Relaxed structures: RbAsO2

One point defect at a time was put into RbAsO2: As vacancy; Rb vacancy; Li interstitial. The perfect cell has 32 atoms. Its lattice was held, and the atoms relaxed.

RbAsO2 (Pbcm), relaxed in r2SCAN (VASP):
{"group": "Pbcm", "cell": {"a": 7.418, "b": 7.802, "c": 5.49}, "sites": [["As", "4d", 0.3521, 0.6352, 0.75], ["O", "4c", 0.2334, 0.75, 0], ["O", "4d", 0.2245, 0.0452, 0.25], ["Rb", "4d", 0.1382, 0.1008, 0.75]]}

RbAsO2 (Pbcm), relaxed in PBEsol (VASP):
{"group": "Pbcm", "cell": {"a": 7.38, "b": 7.744, "c": 5.508}, "sites": [["As", "4d", 0.3545, 0.6329, 0.75], ["O", "4c", 0.2342, 0.75, 0], ["O", "4d", 0.2239, 0.0495, 0.25], ["Rb", "4d", 0.1387, 0.0979, 0.75]]}

A neutral As vacancy in RbAsO2 (Pbcm), 32-atom cell, spin-polarized, relaxed in r2SCAN (VASP):
31
Lattice="-7.4184 0 -5.4897 7.4184 0 -5.4897 0 -7.8023 5.4897" pbc="T T T"
O -1.601 -3.577 -6.856
As 2.516 -1.21 -6.773
Rb -1.098 -0.81 -6.849
O 1.331 -2.115 -5.719
O -1.64 -5.873 -5.485
Rb 1.059 -7.259 -4.117
As -2.546 -6.758 -4.117
Rb -0.963 -3.067 -4.117
As -4.786 -2.934 -4.117
O 1.875 -2.51 -4.117
O -1.788 -0.373 -4.117
O 5.798 -0.377 -4.117
O -5.671 -2.005 -2.79
O -1.64 -5.873 -2.75
O 1.331 -2.115 -2.515
As 2.516 -1.21 -1.461
O -5.695 -7.501 -1.355
O 1.723 -7.501 -1.39
As -2.546 -4.98 -1.394
As 4.872 -4.98 -1.351
Rb -6.333 -4.736 -1.375
Rb 1.085 -4.736 -1.37
O -1.601 -3.577 -1.378
Rb -1.098 -0.81 -1.385
O -1.687 -5.871 0.001
O 1.747 -2.005 0.045
Rb 1.027 -7.157 1.372
As -2.621 -6.7 1.372
O 1.671 -4.341 1.372
Rb -1.017 -3.138 1.372
O -1.687 -5.871 2.744

A neutral As vacancy in RbAsO2 (Pbcm), 32-atom cell, spin-polarized, relaxed in PBEsol (VASP):
31
Lattice="-7.3799 0 -5.5082 7.3799 0 -5.5082 0 -7.7436 5.5082" pbc="T T T"
O -1.601 -3.52 -6.879
Rb -1.081 -0.79 -6.87
As 2.525 -1.177 -6.794
O 1.336 -2.104 -5.739
O -1.631 -5.832 -5.503
Rb 1.065 -7.23 -4.131
As -2.54 -6.732 -4.131
Rb -0.953 -3.063 -4.131
As -4.738 -2.936 -4.131
O 1.843 -2.478 -4.131
O -1.762 -0.405 -4.131
O 5.788 -0.411 -4.131
O -1.631 -5.832 -2.759
O -5.626 -1.991 -2.797
O 1.336 -2.104 -2.524
As 2.525 -1.177 -1.468
O -5.668 -7.405 -1.357
O 1.712 -7.405 -1.397
As -2.558 -4.932 -1.406
Rb -6.315 -4.681 -1.4
Rb 1.065 -4.681 -1.354
O -1.601 -3.52 -1.383
Rb -1.081 -0.79 -1.392
As 4.822 -4.932 -1.349
O -1.694 -5.828 0.001
O 1.754 -1.991 0.043
Rb 1.03 -7.121 1.377
As -2.628 -6.677 1.377
O 1.654 -4.341 1.377
Rb -1.03 -3.141 1.377
O -1.694 -5.828 2.753

A neutral Rb vacancy in RbAsO2 (Pbcm), 32-atom cell, spin-polarized, relaxed in r2SCAN (VASP):
31
Lattice="-7.4184 0 -5.4897 7.4184 0 -5.4897 0 -7.8023 5.4897" pbc="T T T"
O 1.699 -2.074 -8.211
As 2.632 -1.075 -6.953
Rb -0.998 -0.682 -6.992
O -1.63 -3.518 -6.863
Rb 1.044 -4.846 -6.695
O -1.851 -5.803 -5.482
O 1.848 -1.949 -5.48
As -2.771 -6.581 -4.117
O 1.93 -4.256 -4.117
Rb -0.936 -3.065 -4.117
As -4.821 -2.888 -4.117
As 2.741 -2.772 -4.117
O 5.295 -0.35 -4.117
O -1.629 -0.319 -4.117
O -1.851 -5.803 -2.753
O 1.848 -1.949 -2.754
Rb 1.044 -4.846 -1.539
O -5.754 -7.503 -1.375
O 1.664 -7.503 -1.37
As 4.766 -4.869 -1.419
O -1.63 -3.518 -1.371
As -2.653 -4.869 -1.326
As 2.632 -1.075 -1.282
Rb -0.998 -0.682 -1.243
O -1.774 -5.82 -0.008
O 1.699 -2.074 -0.023
Rb 1.019 -7.058 1.372
As -2.635 -6.754 1.372
O 1.728 -4.352 1.372
Rb -0.912 -3.123 1.372
O -1.774 -5.82 2.753

A neutral Rb vacancy in RbAsO2 (Pbcm), 32-atom cell, spin-polarized, relaxed in PBEsol (VASP):
31
Lattice="-7.3799 0 -5.5082 7.3799 0 -5.5082 0 -7.7436 5.5082" pbc="T T T"
O 1.687 -2.084 -8.236
As 2.62 -1.086 -6.964
Rb -1.018 -0.634 -7.035
O -1.602 -3.437 -6.889
Rb 1.047 -4.796 -6.71
O -1.852 -5.729 -5.503
O 1.854 -1.975 -5.498
As -2.796 -6.525 -4.131
O 1.934 -4.287 -4.131
Rb -0.915 -3.047 -4.131
As -4.778 -2.901 -4.131
As 2.787 -2.812 -4.131
O 5.257 -0.353 -4.131
O -1.631 -0.329 -4.131
O -1.852 -5.729 -2.759
O 1.854 -1.975 -2.764
Rb 1.047 -4.796 -1.552
O -5.735 -7.442 -1.4
O 1.644 -7.442 -1.355
As 4.728 -4.783 -1.415
O -1.602 -3.437 -1.374
As -2.652 -4.783 -1.34
As 2.62 -1.086 -1.298
Rb -1.018 -0.634 -1.227
O -1.774 -5.756 -0.008
O 1.687 -2.084 -0.026
Rb 1.023 -7.052 1.377
As -2.637 -6.687 1.377
O 1.719 -4.372 1.377
Rb -0.897 -3.104 1.377
O -1.774 -5.756 2.763

A neutral Li interstitial in RbAsO2 (Pbcm), 32-atom cell, spin-polarized, relaxed in r2SCAN (VASP):
33
Lattice="-7.4184 0 -5.4897 7.4184 0 -5.4897 0 -7.8023 5.4897" pbc="T T T"
O 1.796 -1.951 -8.235
O -1.817 -3.246 -7.168
Rb 0.919 -4.672 -6.883
As 2.694 -1.075 -6.858
Rb -0.757 -0.635 -6.656
O 1.722 -1.912 -5.498
O 1.546 -4.235 -4.181
Rb -1.149 -3.184 -4.182
Rb 0.919 -7.031 -4.096
As -4.724 -2.826 -4.121
As 2.506 -2.846 -4.099
As -2.68 -6.92 -3.987
O -1.665 -0.314 -4.037
O 5.601 -0.655 -3.811
O -1.691 -5.965 -2.711
O 1.585 -1.951 -2.745
Li 4.701 -1.951 -2.745
As 4.738 -4.783 -1.502
O -1.665 -3.587 -1.452
O 1.825 -7.42 -1.391
As -2.579 -5.022 -1.395
Rb 1.102 -4.709 -1.414
As 2.506 -1.055 -1.391
O -5.873 -7.468 -1.308
Rb -1.149 -0.717 -1.308
O -1.66 -5.852 0
O 5.498 -5.852 0
O 1.722 -1.989 0.008
Rb -0.757 -3.266 1.166
Rb 1.102 -6.994 1.414
As -2.579 -6.681 1.395
O 1.825 -4.283 1.391
O -1.691 -5.739 2.711

A neutral Li interstitial in RbAsO2 (Pbcm), 32-atom cell, spin-polarized, relaxed in PBEsol (VASP):
33
Lattice="-7.3799 0 -5.5082 7.3799 0 -5.5082 0 -7.7436 5.5082" pbc="T T T"
O 1.789 -1.936 -8.262
O -1.791 -3.222 -7.155
Rb 0.939 -4.614 -6.904
As 2.689 -1.052 -6.875
Rb -0.752 -0.614 -6.688
O 1.701 -1.894 -5.518
O 1.539 -4.238 -4.197
Rb -1.14 -3.173 -4.184
Rb 0.939 -7.001 -4.113
As -4.69 -2.82 -4.142
As 2.501 -2.833 -4.1
O -1.653 -0.353 -4.063
As -2.682 -6.858 -4.005
O 5.589 -0.65 -3.862
O 1.545 -1.936 -2.754
Li 4.683 -1.936 -2.754
O -1.685 -5.905 -2.723
As 4.698 -4.757 -1.503
O 1.809 -7.328 -1.397
As -2.581 -4.961 -1.393
Rb 1.1 -4.65 -1.422
O -1.653 -3.519 -1.445
As 2.501 -1.039 -1.409
O -5.841 -7.377 -1.311
Rb -1.14 -0.698 -1.325
O -1.652 -5.808 0
O 5.453 -5.808 0
O 1.701 -1.978 0.01
Rb -0.752 -3.258 1.18
Rb 1.1 -6.966 1.422
As -2.581 -6.655 1.393
O 1.809 -4.287 1.397
O -1.685 -5.71 2.723
